Relaxed structures: EuHgPb

Films of EuHgPb with (10-10) faces were cut to different thicknesses. Each has the bulk's composition, and bare surfaces. The in-plane lattice was held at the bulk's, and all atoms relaxed.

The (10-10) surface of EuHgPb (P63mc), 4.3 Å film, spin-polarized, relaxed in PBEsol:
6
Lattice="4.9761 0 0 0 7.7769 0 0 0 15.8729" pbc="T T F"
Pb 0 5.368 6.338
Hg 0 2.523 6.858
Eu 2.488 0.061 7.378
Eu 2.488 3.95 8.495
Hg 0 6.412 9.015
Pb 0 1.479 9.535

The (10-10) surface of EuHgPb (P63mc), 8.6 Å film, spin-polarized, relaxed in PBEsol:
12
Lattice="4.9761 0 0 0 7.7769 0 0 0 20.1822" pbc="T T F"
Pb 0 5.71 6.34
Hg 0 2.673 6.427
Eu 2.488 7.674 7.764
Eu 2.488 3.892 8.033
Pb 0 1.568 9.28
Hg 0 6.054 9.278
Hg 2.488 2.165 10.904
Pb 2.488 5.456 10.902
Eu 0 0.004 12.149
Eu 0 3.786 12.418
Pb 2.488 1.821 13.842
Hg 2.488 6.561 13.755

The (10-10) surface of EuHgPb (P63mc), 12.9 Å film, spin-polarized, relaxed in PBEsol:
18
Lattice="4.9761 0 0 0 7.7769 0 0 0 24.4914" pbc="T T F"
Pb 0 5.746 6.332
Hg 0 2.649 6.482
Eu 2.488 7.755 7.707
Eu 2.488 3.992 7.975
Pb 0 1.502 9.344
Hg 0 6.087 9.256
Hg 2.488 2.339 10.733
Pb 2.488 5.573 10.853
Eu 0 3.769 12.225
Eu 0 7.658 12.267
Pb 2.488 1.684 13.638
Hg 2.488 6.227 13.758
Pb 0 5.391 15.148
Hg 0 2.199 15.236
Eu 2.488 0.104 16.516
Eu 2.488 3.866 16.784
Hg 0 6.537 18.01
Pb 0 1.858 18.159

The (10-10) surface of EuHgPb (P63mc), 17.2 Å film, spin-polarized, relaxed in PBEsol:
24
Lattice="4.9761 0 0 0 7.7769 0 0 0 28.8007" pbc="T T F"
Pb 0 5.771 6.329
Hg 0 2.675 6.46
Eu 2.488 7.775 7.703
Eu 2.488 4.002 7.982
Hg 0 6.121 9.245
Pb 0 1.54 9.336
Hg 2.488 2.345 10.76
Pb 2.488 5.589 10.836
Eu 0 3.813 12.211
Eu 0 7.688 12.239
Pb 2.488 1.604 13.664
Hg 2.488 6.217 13.718
Hg 0 2.328 15.082
Pb 0 5.493 15.137
Eu 2.488 3.8 16.562
Eu 2.488 7.701 16.59
Pb 0 1.7 17.964
Hg 0 6.234 18.041
Pb 2.488 5.428 19.465
Hg 2.488 2.232 19.556
Eu 0 0.114 20.819
Eu 0 3.887 21.098
Hg 2.488 6.564 22.341
Pb 2.488 1.883 22.472
